Relaxed structures: Gd2Ti2O7

In Gd2Ti2O7, one Gd atom in 8 was replaced by Y, Ba or Eu. All runs used one cell of 44 atoms, in which the atoms and the lattice relaxed.

Gd2Ti2O7 (Fd-3m), spin-polarized, relaxed in HSEsol:
{"group": "Fd-3m", "origin": 2, "cell": {"a": 10.081}, "sites": [["Gd", "16d", 0, 0, 0.5], ["O", "8b", 0.125, 0.125, 0.625], ["O", "48f", 0.0775, 0.375, 0.375], ["Ti", "16c", 0, 0, 0]]}

Y substituting for Gd in Gd2Ti2O7 (Fd-3m), 1 in 8, spin-polarized, relaxed in PBEsol:
{"group": "P2/m", "cell": {"a": 7.153, "b": 7.152, "c": 10.115, "beta": 90.01}, "sites": [["Gd", "1b", 0, 0.5, 0], ["Gd", "1c", 0, 0, 0.5], ["Gd", "1e", 0.5, 0.5, 0], ["Gd", "4o", 0.2512, 0.2497, 0.7493], ["O", "2m", 0.2501, 0, 0.921], ["O", "2m", 0.2515, 0, 0.3295], ["O", "2m", 0.2533, 0, 0.623], ["O", "2n", 0.25, 0.5, 0.8746], ["O", "2n", 0.2501, 0.5, 0.5781], ["O", "2n", 0.2504, 0.5, 0.1723], ["O", "4o", 0.046, 0.2962, 0.375], ["O", "4o", 0.0472, 0.2031, 0.125], ["O", "4o", 0.4532, 0.2034, 0.125], ["O", "4o", 0.4538, 0.2954, 0.3756], ["Ti", "1a", 0, 0, 0], ["Ti", "1d", 0.5, 0, 0], ["Ti", "1f", 0, 0.5, 0.5], ["Ti", "1h", 0.5, 0.5, 0.5], ["Ti", "4o", 0.25, 0.2497, 0.2503], ["Y", "1g", 0.5, 0, 0.5]]}

Y substituting for Gd in Gd2Ti2O7 (Fd-3m), 1 in 8, spin-polarized, relaxed in HSE06:
{"group": "P2/m", "cell": {"a": 7.175, "b": 7.175, "c": 10.147, "beta": 90.0}, "sites": [["Gd", "1b", 0, 0.5, 0], ["Gd", "1c", 0, 0, 0.5], ["Gd", "1e", 0.5, 0.5, 0], ["Gd", "4o", 0.2515, 0.2497, 0.7492], ["O", "2m", 0.2501, 0, 0.9222], ["O", "2m", 0.2515, 0, 0.3282], ["O", "2m", 0.254, 0, 0.6225], ["O", "2n", 0.25, 0.5, 0.8745], ["O", "2n", 0.2501, 0.5, 0.5768], ["O", "2n", 0.2504, 0.5, 0.1736], ["O", "4o", 0.0473, 0.2975, 0.375], ["O", "4o", 0.0485, 0.2018, 0.125], ["O", "4o", 0.4519, 0.2021, 0.125], ["O", "4o", 0.4525, 0.2967, 0.3756], ["Ti", "1a", 0, 0, 0], ["Ti", "1d", 0.5, 0, 0], ["Ti", "1f", 0, 0.5, 0.5], ["Ti", "1h", 0.5, 0.5, 0.5], ["Ti", "4o", 0.25, 0.2496, 0.2503], ["Y", "1g", 0.5, 0, 0.5]]}

Y substituting for Gd in Gd2Ti2O7 (Fd-3m), 1 in 8, spin-polarized, relaxed in HSEsol:
{"group": "P2/m", "cell": {"a": 7.121, "b": 7.121, "c": 10.07, "beta": 90.0}, "sites": [["Gd", "1b", 0, 0.5, 0], ["Gd", "1c", 0, 0, 0.5], ["Gd", "1e", 0.5, 0.5, 0], ["Gd", "4o", 0.2513, 0.2497, 0.7492], ["O", "2m", 0.2501, 0, 0.9218], ["O", "2m", 0.2515, 0, 0.3286], ["O", "2m", 0.2539, 0, 0.6226], ["O", "2n", 0.25, 0.5, 0.8745], ["O", "2n", 0.2501, 0.5, 0.5773], ["O", "2n", 0.2504, 0.5, 0.1732], ["O", "4o", 0.0469, 0.2971, 0.375], ["O", "4o", 0.048, 0.2022, 0.1251], ["O", "4o", 0.4523, 0.2025, 0.125], ["O", "4o", 0.4529, 0.2962, 0.3756], ["Ti", "1a", 0, 0, 0], ["Ti", "1d", 0.5, 0, 0], ["Ti", "1f", 0, 0.5, 0.5], ["Ti", "1h", 0.5, 0.5, 0.5], ["Ti", "4o", 0.25, 0.2496, 0.2503], ["Y", "1g", 0.5, 0, 0.5]]}

Ba substituting for Gd in Gd2Ti2O7 (Fd-3m), 1 in 8, spin-polarized, relaxed in PBEsol:
44
Lattice="-5.1145 -0.0124 5.1141 -5.0923 0.0158 -5.0919 0.0034 -10.2237 0.0281" pbc="T T T"
O -5.104 -8.284 -5.013
Ba -3.873 -3.774 -3.856
Ti -3.796 -9.004 -3.758
Gd -6.203 -6.585 -3.791
O -5.065 -0.013 -2.974
O -2.522 -9.723 -2.492
O -7.628 -7.655 -2.495
O -4.596 -7.696 -2.51
O -2.519 -5.722 -2.472
O -5.711 -2.494 -2.514
O -7.653 -0.351 -2.525
O -2.416 -2.427 -2.4
O -5.159 -5.19 -1.968
Ti -6.372 -3.767 -1.269
Gd -3.789 -1.186 -1.267
Ti -3.894 -6.394 -1.231
Gd -1.491 -4.003 -1.223
Gd -6.471 -8.959 -1.127
O -7.632 -2.499 -0.579
O -2.514 -7.667 -0.405
O -0.147 -5.301 -0.129
O -2.154 -10.208 0.041
O -7.09 -5.165 -0.021
O -3.139 -5.094 -0.004
O -5.104 -2.998 0.015
O -0.043 -1.817 -0.037
O -5.105 -10.209 0.06
O -5.1 -7.257 0.062
O -8.089 -0.002 0.052
O -2.534 -2.576 0.522
O -7.666 -7.685 0.554
Gd -3.83 -8.93 1.323
Ti -6.441 -6.383 1.26
Ti -3.847 -3.826 1.312
Ti -1.307 -1.237 1.253
Gd -6.275 -1.301 1.37
O -5.138 -5.081 2.065
O -4.557 -2.516 2.548
O -5.547 -7.649 2.628
O -2.586 -4.609 2.561
O -5.097 -10.197 3.014
Gd -3.802 -6.242 3.68
Ti -3.83 -1.256 3.822
Ti -6.361 -8.875 3.853

Eu substituting for Gd in Gd2Ti2O7 (Fd-3m), 1 in 8, spin-polarized, relaxed in PBEsol:
44
Lattice="-5.0665 0.0004 5.0658 -5.0642 0.0015 -5.0635 0.002 -10.1291 0.0011" pbc="T T T"
Eu -3.801 -3.797 -3.794
Ti -6.337 -1.229 -3.783
O -5.063 -10.121 -3.006
O -2.532 -9.649 -2.534
O -4.591 -7.592 -2.533
O -2.525 -5.536 -2.522
O -5.541 -2.518 -2.525
O -2.525 -2.518 -2.526
O -5.072 -5.068 -2.057
Gd -6.338 -8.849 -1.251
Ti -6.323 -3.808 -1.291
Gd -1.275 -3.788 -1.254
Ti -8.87 -1.29 -1.253
Gd -3.798 -1.243 -1.282
Ti -3.807 -6.361 -1.245
O -2.532 -7.595 -0.472
O -7.591 -2.52 -0.473
O -8.071 -10.122 0
O -5.065 -10.123 0
O -2.059 -10.123 -0.001
O -0.001 -8.066 -0.002
O -5.066 -7.123 0.003
O -7.124 -5.065 -0.007
O -3.009 -5.06 -0.001
O -0.008 -5.069 -0.009
O -5.066 -3.002 -0.001
O -0.01 -2.052 -0.008
O -7.596 -7.59 0.474
O -2.532 -2.526 0.474
Ti -8.857 -8.843 1.238
Ti -3.791 -3.78 1.239
Gd -3.802 -8.865 1.276
Ti -6.338 -6.295 1.29
Gd -1.259 -6.344 1.255
Gd -6.325 -1.277 1.255
O -5.064 -5.058 2.056
O -5.539 -7.592 2.532
O -2.533 -7.592 2.532
O -2.534 -4.584 2.53
O -4.591 -2.527 2.531
O -2.538 -0.465 2.532
O -5.064 -10.125 3.004
Ti -6.326 -8.873 3.773
Gd -3.795 -6.309 3.785

Eu substituting for Gd in Gd2Ti2O7 (Fd-3m), 1 in 8, spin-polarized, relaxed in HSE06:
44
Lattice="-5.0813 0 5.0812 -5.0793 0.0015 -5.0792 0.0015 -10.1602 0.0015" pbc="T T T"
Gd -6.33 -6.37 -3.816
Eu -3.812 -3.809 -3.807
O -5.078 -10.156 -3.031
O -2.539 -9.666 -2.539
O -4.59 -7.615 -2.54
O -5.567 -2.531 -2.538
O -5.085 -5.08 -2.057
Ti -3.81 -6.364 -1.25
Ti -6.338 -3.813 -1.289
Ti -8.89 -1.281 -1.254
Gd -3.809 -1.235 -1.299
Gd -6.367 -8.874 -1.242
Gd -1.291 -3.799 -1.247
O -2.539 -7.615 -0.49
O -7.618 -2.531 -0.487
O -8.11 -10.154 0
O -5.08 -10.155 0
O -2.052 -10.155 -0.001
O 0 -8.103 0
O -5.081 -7.127 0
O -7.135 -5.079 -0.005
O -3.03 -5.075 -0.002
O -5.083 -3.027 -0.001
O -0.006 -2.05 -0.006
O -7.619 -7.617 0.491
O -2.541 -2.536 0.488
Ti -8.891 -8.878 1.263
Gd -3.811 -8.896 1.281
Ti -6.364 -6.326 1.278
Ti -3.811 -3.798 1.263
Gd -6.333 -1.293 1.258
Ti -1.281 -1.249 1.274
O -5.081 -5.076 2.049
O -5.568 -7.615 2.539
O -2.54 -7.616 2.54
O -7.618 -5.561 2.543
O -2.543 -4.585 2.539
O -7.621 -2.532 2.54
O -4.593 -2.533 2.537
O -2.543 -0.484 2.538
O -5.078 -10.154 3.029
Ti -6.34 -8.892 3.792
Gd -3.813 -6.32 3.782
O -5.084 -5.078 5.077

Eu substituting for Gd in Gd2Ti2O7 (Fd-3m), 1 in 8, spin-polarized, relaxed in HSEsol:
44
Lattice="-5.0415 -0.0005 5.0417 -5.0411 -0.0001 -5.0413 -0.0005 -10.0827 0.0004" pbc="T T T"
O -5.042 -10.078 -3.003
O -4.563 -7.559 -2.523
O -5.52 -2.513 -2.52
O -5.047 -5.041 -2.046
Gd -6.304 -8.818 -1.261
Ti -1.264 -8.82 -1.262
Ti -3.784 -6.3 -1.261
Ti -6.303 -3.779 -1.262
Gd -1.262 -3.776 -1.262
Gd -3.781 -1.253 -1.264
O -2.522 -7.558 -0.483
O -7.559 -2.513 -0.481
O -8.044 -10.078 -0.003
O -5.043 -10.078 -0.002
O -2.042 -10.078 -0.002
O -5.042 -7.078 -0.002
O -7.085 -5.041 -0.006
O -3.002 -5.037 -0.003
O -5.042 -2.998 -0.003
O -7.563 -7.558 0.477
O -2.522 -2.516 0.477
Ti -8.823 -8.817 1.256
Gd -3.785 -8.819 1.261
Ti -6.303 -6.295 1.262
Gd -1.261 -6.298 1.259
Eu -8.824 -3.778 1.258
Ti -3.78 -3.776 1.257
Gd -6.302 -1.258 1.256
Ti -1.263 -1.255 1.263
O -5.043 -5.037 2.039
O -7.563 -9.6 2.518
O -5.521 -7.558 2.517
O -2.522 -7.559 2.518
O -7.56 -5.516 2.522
O -2.522 -4.557 2.518
O -7.562 -2.515 2.519
O -4.563 -2.516 2.517
O -2.522 -0.476 2.517
O -5.042 -10.078 2.999
Gd -3.783 -6.298 3.778
Ti -3.786 -1.258 3.781
O -5.042 -8.036 5.039
O -5.044 -5.04 5.038
O -5.047 -2.039 5.035
